Crystal record: PbLaLiSeTe2 (Cmcm)

This crystal was derived from SrLaAgSeTe2 (Cmcm) by replacing Sr by Pb, then replacing Ag by Li.

We optimised the atoms and lattice with plane-wave r2SCAN in our DFT code, keeping the symmetry. We then ran the hybrid HSE06 (VASP) on the result. For comparison we relaxed it with PBEsol (our DFT code).

Computing times, on virtual CPUs of a shared AMD EPYC server
Method | k-points | One run
r2SCAN (our DFT code) | 6×6×2 | 76 s on 1 CPU
PBEsol (our DFT code) | 6×6×2 | 55 s on 1 CPU
mBJ (VASP) | 6×6×2 | not given
HSE06 (VASP) | 3×3×1 | not given
DSH+SOC (our DFT code) | 3×3×1 | 2.2 min on 4 CPUs
One run is the wall time to compute the 12-atom cell from scratch, at fixed geometry with those k-points, plus any analysis of its bands, orbitals and charges, which differs between methods. One run of DSH+SOC (our DFT code) leaves out the run for its permittivity.

A machine-learned potential finds that this structure, once disturbed, distorts and gains at least 9 meV per atom. Spin-orbit coupling is left out of the properties listed below, though the crystal holds Pb and Te.

The crystal is orthorhombic (Cmcm). Its primitive cell in POSCAR format:
PbLaLiSeTe2
1.0
2.2414 -7.1434 0
2.2414 7.1434 0
0 0 11.3764
Se Pb Li Te La
2 2 2 4 2
Direct
0.9225 0.0775 0.25
0.0775 0.9225 0.75
0.2537 0.7463 0.25
0.7463 0.2537 0.75
0.5144 0.4856 0.25
0.4856 0.5144 0.75
0.6483 0.3517 0.0735
0.3517 0.6483 0.9265
0.3517 0.6483 0.5735
0.6483 0.3517 0.4265
0 0 0
0 0 0.5

At 0 K, r2SCAN finds it unstable, with imaginary vibration at the zone centre (down to 34i cm⁻¹).

Band gap (eV): r2SCAN gives 1.66, HSE06 gives 1.91, PBEsol gives 1.21
Formation energy (eV/atom): r2SCAN gives −1.265, PBEsol gives −1.051
Volume per atom (Å³): r2SCAN gives 30.36, PBEsol gives 28.87
Harmonic-mean electron mass (m_e): r2SCAN gives 0.530, PBEsol gives 0.500
Harmonic-mean hole mass (m_e): r2SCAN gives 0.69, PBEsol gives 0.65
Long-wavelength refractive index: r2SCAN gives 3.11, PBEsol gives 3.43

In r2SCAN the gap is indirect; the valence edge is mainly Te p.